Relaxed structures: TlInNP

Hydrostatic pressure was applied to TlInNP. The atoms and the lattice relaxed at each pressure.

TlInNP (R3m), at 1.5 GPa, relaxed in PBEsol:
{"group": "R3m", "cell": {"a": 3.817, "c": 19.494}, "sites": [["In", "3a", 0, 0, 0.5109], ["N", "3a", 0, 0, 0.8719], ["P", "3a", 0, 0, 0.3804], ["Tl", "3a", 0, 0, 0.9868]]}

TlInNP (R3m), at 3 GPa, relaxed in PBEsol:
{"group": "R3m", "cell": {"a": 3.793, "c": 19.412}, "sites": [["In", "3a", 0, 0, 0.5109], ["N", "3a", 0, 0, 0.8717], ["P", "3a", 0, 0, 0.3807], ["Tl", "3a", 0, 0, 0.9867]]}

TlInNP (R3m), at 6 GPa, relaxed in PBEsol:
{"group": "R3m", "cell": {"a": 3.75, "c": 19.272}, "sites": [["In", "3a", 0, 0, 0.5109], ["N", "3a", 0, 0, 0.8715], ["P", "3a", 0, 0, 0.3812], ["Tl", "3a", 0, 0, 0.9864]]}
